Computed properties of MgCd2ZnO4 (Pmmm)

The starting structure is that of ZnO (Fm-3m), with 1/2 of the Zn replaced by Cd and 1/4 of the Zn replaced by Mg in one ordered arrangement.

We optimised the atoms and lattice with plane-wave r2SCAN in VASP, keeping the symmetry. For comparison we relaxed it with PBE (VASP) and the machine-learned potential MACE-MPA-0.

Computing times, on virtual CPUs of a shared server
Method | k-points | One run
r2SCAN (VASP) | 12×9×6 | not given
r2SCAN (GPAW) | 12×9×6 | 8.5 min on 8 CPUs
PBE (VASP) | 12×9×6 | not given
MACE-MPA-0 | n/a | under 1 s on 1 CPU
One run is the wall time to compute the 8-atom cell from scratch, at fixed geometry with those k-points, plus any analysis of its bands, orbitals and charges, which differs between methods.

A machine-learned potential finds that this structure, once disturbed, distorts and gains at least 32 meV per atom.

The crystal is orthorhombic (Pmmm). Its primitive cell in POSCAR format:
MgCd2ZnO4
1.0
3.212 0 0
0 4.5289 0
0 0 6.4125
O Mg Zn Cd
4 1 1 2
Direct
0 0.5 0.7545
0.5 0 0.5
0 0.5 0.2455
0.5 0 0
0.5 0.5 0
0.5 0.5 0.5
0 0 0.7495
0 0 0.2505

Mg has 6 O at 2.25 to 2.26 Å; Zn has 6 O at 2.26 to 2.29 Å; Cd has 6 O at 2.26 to 2.27 Å.

At 0 K, MACE-MPA-0 finds it unstable, with imaginary vibration at the zone centre (down to 95i cm⁻¹).

Method | Band gap (eV) | Formation energy (eV/atom) | Volume per atom (Å³) | Harmonic-mean electron mass (m_e)
r2SCAN | 0.53 | −1.637 | 11.66 | 0.199
PBE | 0.00 | −1.390 | 12.08 | n/a
MACE-MPA-0 | n/a | −1.526 | 12.03 | n/a

In r2SCAN the gap is indirect; the valence edge is mainly O p and Cd d; the conduction edge is mainly O s, Cd s and Zn s.